Relaxed structures: BN

A uniaxial stress strained BN along [11-20]. Positive strain is tensile. The atoms and the rest of the lattice relaxed, so that the only stress is the imposed one.

BN (P63mc), -1.5% uniaxial strain along [11-20], relaxed in r2SCAN (VASP):
{"group": "Cmc2_1", "cell": {"a": 2.508, "b": 4.42, "c": 4.215}, "sites": [["B", "4a", 0, 0.3332, 0.5], ["N", "4a", 0, 0.3341, 0.1256]]}

BN (P63mc), -1.5% uniaxial strain along [11-20], relaxed in rSCAN (VASP):
{"group": "Cmc2_1", "cell": {"a": 2.503, "b": 4.41, "c": 4.205}, "sites": [["B", "4a", 0, 0.3332, 0.5], ["N", "4a", 0, 0.3341, 0.1256]]}

BN (P63mc), -3% uniaxial strain along [11-20], relaxed in r2SCAN (VASP):
{"group": "Cmc2_1", "cell": {"a": 2.47, "b": 4.429, "c": 4.218}, "sites": [["B", "4a", 0, 0.3331, 0.4999], ["N", "4a", 0, 0.3349, 0.1257]]}

BN (P63mc), -3% uniaxial strain along [11-20], relaxed in rSCAN (VASP):
{"group": "Cmc2_1", "cell": {"a": 2.464, "b": 4.419, "c": 4.208}, "sites": [["B", "4a", 0, 0.3331, 0.4999], ["N", "4a", 0, 0.3348, 0.1257]]}

BN (P63mc), -4.5% uniaxial strain along [11-20], relaxed in r2SCAN (VASP):
{"group": "Cmc2_1", "cell": {"a": 2.432, "b": 4.438, "c": 4.22}, "sites": [["B", "4a", 0, 0.3332, 0.4998], ["N", "4a", 0, 0.3357, 0.1258]]}

BN (P63mc), -4.5% uniaxial strain along [11-20], relaxed in PBEsol (VASP):
{"group": "Cmc2_1", "cell": {"a": 2.428, "b": 4.433, "c": 4.214}, "sites": [["B", "4a", 0, 0.3336, 0.4995], ["N", "4a", 0, 0.3358, 0.1261]]}

BN (P63mc), -4.5% uniaxial strain along [11-20], relaxed in rSCAN (VASP):
{"group": "Cmc2_1", "cell": {"a": 2.426, "b": 4.428, "c": 4.211}, "sites": [["B", "4a", 0, 0.3332, 0.4998], ["N", "4a", 0, 0.3356, 0.1258]]}

BN (P63mc), -4.5% uniaxial strain along [11-20], other dimensions held, relaxed in r2SCAN (VASP):
{"group": "Cmc2_1", "cell": {"a": 2.432, "b": 4.411, "c": 4.212}, "sites": [["B", "4a", 0, 0.3333, 0.4997], ["N", "4a", 0, 0.3355, 0.1259]]}

BN (P63mc), -4.5% uniaxial strain along [11-20], other dimensions held, relaxed in PBEsol (VASP):
{"group": "Cmc2_1", "cell": {"a": 2.428, "b": 4.404, "c": 4.205}, "sites": [["B", "4a", 0, 0.3336, 0.4994], ["N", "4a", 0, 0.3356, 0.1262]]}

BN (P63mc), -4.5% uniaxial strain along [11-20], other dimensions held, relaxed in rSCAN (VASP):
{"group": "Cmc2_1", "cell": {"a": 2.426, "b": 4.401, "c": 4.202}, "sites": [["B", "4a", 0, 0.3333, 0.4997], ["N", "4a", 0, 0.3355, 0.1259]]}
